KAg2BiCl6 (R-3)

This crystal was derived from KCu2BiCl6 (R-3) by replacing Cu by Ag.

Method
Structure relaxed by r2SCAN in our DFT code. Also run on that structure: the hybrid HSE06 (our DFT code). Relaxed separately: PBEsol (our DFT code) and PBEsol+D3(BJ) (VASP).

Computing times, on virtual CPUs of a shared AMD EPYC server
Method | k-points | One run
r2SCAN (our DFT code) | 5×5×5 | 68 s on 1 CPU
PBEsol (our DFT code) | 5×5×5 | 36 s on 1 CPU
PBEsol+D3(BJ) (VASP) | 5×5×5 | not given
MS2 (GPAW) | 5×5×5 | not given
HSE06 (our DFT code) | 3×3×3 | 36 s on 2 CPUs
HSE06+BSE (VASP) | 4×4×4 | not given
One run is the wall time to compute the 10-atom cell from scratch, at fixed geometry with those k-points, plus any analysis of its bands, orbitals and charges, which differs between methods. The time of a method with +BSE in its name includes its semilocal bands and screening, but not the run whose gap it borrows.

An atom moved by 1.3 Å as the cell relaxed, so its bonds may not be those that it was built with. Spin-orbit coupling is left out of the properties listed below, though the crystal holds Bi.

Structure
Trigonal, R-3 (No. 148, hexagonal axes), with a = 6.938 Å, c = 22.250 Å
Cl 18f (0.0003, 0.3449, 0.2345)
K 3a (0, 0, 0)
Ag 6c (0, 0, 0.1766)
Bi 3b (0, 0, 1/2)

Bi has 6 Cl at 2.73 Å.

Stability
At 0 K, r2SCAN finds no imaginary vibration at the zone centre.

Properties
Property | Method and value
Band gap (eV) | r2SCAN gives 3.58, HSE06 gives 4.50, PBEsol gives 2.92, PBEsol+D3(BJ) gives 3.06
Formation energy (eV/atom) | r2SCAN gives −1.183, PBEsol gives −1.007, PBEsol+D3(BJ) gives −1.016
Volume per atom (Å³) | r2SCAN gives 30.92, PBEsol gives 30.10, PBEsol+D3(BJ) gives 27.84
Mean static permittivity | r2SCAN gives 9.2, PBEsol gives 10.1
Bulk modulus (GPa) | PBEsol gives 15
Harmonic-mean electron mass (m_e) | r2SCAN gives 1.007, PBEsol gives 0.861
Long-wavelength refractive index | r2SCAN gives 1.75, PBEsol gives 1.84
Shear modulus (GPa) | PBEsol gives 5
Debye temperature from elasticity (K) | PBEsol gives 130

In r2SCAN the gap is nearly direct; the valence edge is mainly Ag d and Cl p. Excitons were added by the Bethe-Salpeter equation (HSE06+BSE, in VASP), on r2SCAN bands moved rigidly to the gap of HSE06. In tests, such excitons' binding energies lay 10 to 90% above those of published calculations. The ions are held still. In a polar crystal their screening weakens the real binding, at times severalfold if it is well under 1 eV. The equation's k-mesh and limited bands can put its refractive index 5% off, or 10% near the absorption edge. HSE06's gap is often 1 to 3 eV too narrow in a wide-gap crystal, and about 1 eV in a thin film, which puts the excitons too low by as much, and an index up to 15% too high. In HSE06+BSE, the lowest direct exciton's binding energy is 1.15 eV, the lowest bright exciton's energy is 3.36 eV and the mean refractive index at 589 nm is 1.96. The binding energy counts from the smallest direct gap, and that exciton is bright.